Relaxed structures: GeSi3O8

In GeSi3O8, every Si atom was replaced by Ti, Sn or Hf. Each began in the structure of GeSi3O8, and the atoms and the lattice relaxed within its symmetry.

GeSi3O8 (P2/m), relaxed in PBEsol (GPAW):
{"group": "P2/m", "cell": {"a": 4.261, "b": 2.744, "c": 8.546, "beta": 90.2}, "sites": [["Ge", "1e", 0.5, 0.5, 0], ["O", "2m", 0.2943, 0, 0.8968], ["O", "2m", 0.307, 0, 0.4048], ["O", "2n", 0.1867, 0.5, 0.1622], ["O", "2n", 0.1952, 0.5, 0.6485], ["Si", "1h", 0.5, 0.5, 0.5], ["Si", "2m", 0.0005, 0, 0.2569]]}

GeHf3O8 (P2/m), relaxed in PBEsol (GPAW):
{"group": "P2/m", "cell": {"a": 4.734, "b": 3.15, "c": 9.489, "beta": 90.82}, "sites": [["Ge", "1e", 0.5, 0.5, 0], ["Hf", "1h", 0.5, 0.5, 0.5], ["Hf", "2m", 0.0032, 0, 0.7617], ["O", "2m", 0.3, 0, 0.5992], ["O", "2m", 0.3181, 0, 0.0907], ["O", "2n", 0.1924, 0.5, 0.3391], ["O", "2n", 0.2145, 0.5, 0.8615]]}
